Monoclinic SnCrO5 from first principles

This crystal was derived from SnMoO5 (Pm; itself made from Ta2O5 by substitution) by replacing Mo by Cr.

We optimised the atoms and lattice with plane-wave PBEsol in VASP, keeping the symmetry. We then ran r2SCAN (VASP) on the result. For comparison we relaxed it with the machine-learned potential PET-OMAD-S.

Computing times, on virtual CPUs of a shared server
Method | k-points | One run
PBEsol (VASP) | 7×7×4 | 1.8 min on 1 CPU
r2SCAN (VASP) | 7×7×4 | 3.5 min on 2 CPUs
PET-OMAD-S | n/a | under 1 s on 1 CPU
One run is the wall time to compute the 7-atom cell from scratch, at fixed geometry with those k-points, plus any analysis of its bands, orbitals and charges, which differs between methods.

A machine-learned potential finds that this structure, once disturbed, distorts and gains at least 58 meV per atom. The properties listed below are for a state with no moment on Cr. In PBEsol, the conduction edge lies off the points of symmetry and was only roughly located, which at times puts the electron mass 10% or more off.

The crystal is monoclinic, Pm (No. 6), with a = 3.636 Å, b = 3.489 Å, c = 6.690 Å, β = 93.1°. Its sites are O 1b (0.781, 1/2, 0.659), 1b (0.338, 1/2, 0.209), 1a (0.272, 0, 0.921), 1a (0.809, 0, 0.190), 1a (0.292, 0, 0.487); Cr 1a (0.254, 0, 0.247); Sn 1a (0.754, 0, 0.788). Cr has 6 O at 1.61 to 2.19 Å; Sn has 4 O at 1.95 to 2.04 Å.

Property | Method and value
Band gap (eV) | PBEsol gives 0.48, r2SCAN gives 0.62
Formation energy (eV/atom) | PBEsol gives −1.444
Volume per atom (Å³) | PBEsol gives 12.11, PET-OMAD-S gives 12.28
Harmonic-mean electron mass (m_e) | PBEsol gives 0.842

In PBEsol the gap is indirect; the valence edge is mainly O p; the conduction edge is mainly Cr d. Local-orbital PBE in the program CP2K has no result, as it relaxes the crystal to another structure.

At 0 K, PET-OMAD-S finds it unstable, with imaginary vibration at the zone centre (down to 351i cm⁻¹).